Relaxed structures: V5MoSi2

In V5MoSi2, every V atom was replaced by Ti, Mn, Nb or Ta. Each began in the structure of V5MoSi2, and the atoms and the lattice relaxed within its symmetry.

V5MoSi2 (P-4m2), relaxed in mBEEF (VASP):
{"group": "P-4m2", "cell": {"a": 4.673, "c": 4.749}, "sites": [["Mo", "1d", 0, 0, 0.5], ["Si", "2g", 0, 0.5, 0.7598], ["V", "1a", 0, 0, 0], ["V", "4k", 0.2494, 0.5, 0.2551]]}

Ta5MoSi2 (P-4m2), relaxed in mBEEF (VASP):
{"group": "P-4m2", "cell": {"a": 5.016, "c": 5.0}, "sites": [["Mo", "1d", 0, 0, 0.5], ["Si", "2g", 0, 0.5, 0.753], ["Ta", "1a", 0, 0, 0], ["Ta", "4k", 0.25, 0.5, 0.2523]]}

Nb5MoSi2 (P-4m2), held on the lattice of V5MoSi2, relaxed in PBEsol (GPAW):
{"group": "P-4m2", "cell": {"a": 4.682, "c": 4.727}, "sites": [["Mo", "1d", 0, 0, 0.5], ["Nb", "1a", 0, 0, 0], ["Nb", "4k", 0.248, 0.5, 0.2521], ["Si", "2g", 0, 0.5, 0.75]]}
